Relaxed structures: MgCdIn4O8

The amount of F in MgCdIn4O8 was varied, by putting it in place of one O atom (next to 3 In and 1 Mg) in cells of 28 and 14 atoms. In each cell the atoms and the lattice relaxed.

F substituting for O (next to 3 In and 1 Mg) in MgCdIn4O8 (F-43m), 6.25% F, relaxed in PBEsol (VASP):
28
Lattice="-0.002 4.5653 -4.5653 0 4.5765 4.5765 9.1606 -0.002 0.002" pbc="T T T"
O 8.057 3.471 -3.471
O 1.066 5.621 -3.47
In 1.105 3.416 -3.416
O 3.303 3.37 -3.37
In 8.022 5.688 -3.423
Mg 6.883 2.27 -2.27
Mg 2.153 6.747 -2.171
O 3.332 1.289 -1.289
O 1.301 3.304 -1.242
In 3.459 3.453 -1.233
In 5.717 5.733 -1.156
O 7.889 5.824 -1.247
In 1.153 1.124 -1.124
O 8.088 1.075 -1.075
O 5.64 3.497 -1.069
In 8.022 8 -1.111
O 3.48 5.621 -1.044
O 1.066 8.046 -1.045
Cd 4.616 0.043 -0.043
Cd 0.031 4.583 -0.007
In 5.855 3.472 1.105
O 5.64 5.646 1.079
In 3.459 5.809 1.123
O 5.84 1.309 1.244
F 3.347 3.352 1.224
O 7.974 3.304 1.273
O 1.301 5.819 1.273
O 5.84 3.332 3.267

F substituting for O (next to 3 In and 1 Mg) in MgCdIn4O8 (F-43m), 12.5% F, relaxed in PBEsol (VASP):
14
Lattice="0 4.602 4.602 4.602 0 4.602 4.604 4.604 -0.002" pbc="T T T"
O 1.061 1.061 1.087
F 3.347 3.347 1.255
Mg 2.181 2.181 2.421
O 5.906 3.348 3.298
O 3.348 5.906 3.298
O 3.515 1.061 3.541
O 1.061 3.515 3.541
Cd 4.655 4.655 4.549
In 8.085 5.836 5.721
In 5.836 8.085 5.721
O 3.387 3.387 5.817
O 5.906 5.906 5.856
In 5.767 5.767 8.039
In 8.085 8.085 7.97
